Orthorhombic CuPtNi2Al2 from first principles

CuPtNi2Al2 was modelled from CoPtNi2Al2 (Amm2; itself made from NiAl by substitution) by replacing Co by Cu.

How was it computed?
We optimised the atoms and lattice with plane-wave r2SCAN in our DFT code, keeping the symmetry. For comparison we relaxed it with the hybrid HSE06 (our DFT code) and PBEsol (our DFT code).

Computing times, on virtual CPUs of a shared AMD EPYC server
Method | k-points | One run
r2SCAN (our DFT code) | 10×10×10 | 89 s on 1 CPU
r2SCAN (VASP) | 10×10×10 | not given
PBEsol (our DFT code) | 10×10×10 | 58 s on 1 CPU
SCAN+rVV10 (VASP) | 10×10×10 | not given
r2SCAN+rVV10 (our DFT code) | 10×10×10 | 78 s on 1 CPU
HSE06 (our DFT code) | 8×8×8 | 73 s on 4 CPUs
One run is the wall time to compute the 6-atom cell from scratch, at fixed geometry with those k-points, plus any analysis of its bands, orbitals and charges, which differs between methods.

The properties listed below are for a state with no moment on Ni. HSE06 tends to make a metal's bands too wide and its moments too large, so a GGA is often nearer to measurement. The density of states is a broadened average over interpolated bands, and can be 20% or more from the value at the Fermi level itself. The k-mesh alone can make changes of about 3% in the density of states, so its trend here is hardly resolved.

What does the calculation predict?
Property | Method and value
Formation energy (eV/atom) | r2SCAN gives −0.520, HSE06 gives −0.555, PBEsol gives −0.521
Volume per atom (Å³) | r2SCAN gives 12.46, HSE06 gives 12.55, PBEsol gives 12.39
Bulk modulus (GPa) | HSE06 gives 171, PBEsol gives 184
Density of states at E_F (states/eV per atom) | r2SCAN gives 0.41, HSE06 gives 0.29, PBEsol gives 0.43
Shear modulus (GPa) | HSE06 gives 65, PBEsol gives 75
Debye temperature from elasticity (K) | HSE06 gives 377, PBEsol gives 404

It has no band gap in r2SCAN. It has none in HSE06 either. The force field EAM disagrees on the shear modulus, giving 34 GPa.

What is known of its stability?
At 0 K, PBEsol finds no imaginary vibration at the zone centre.

Where are the atoms?
The crystal is orthorhombic (Amm2). Its primitive cell in POSCAR format:
CuPtNi2Al2
1.0
0 0 3.6077
5.5495 -1.8683 0
5.5499 1.8671 0
Al Cu Ni Pt
2 1 2 1
Direct
0.5 0.8441 0.8441
0.5 0.1598 0.1598
0 0.6706 0.6706
0 0.0002 0.0002
0 0.3258 0.3258
0.5 0.4997 0.4997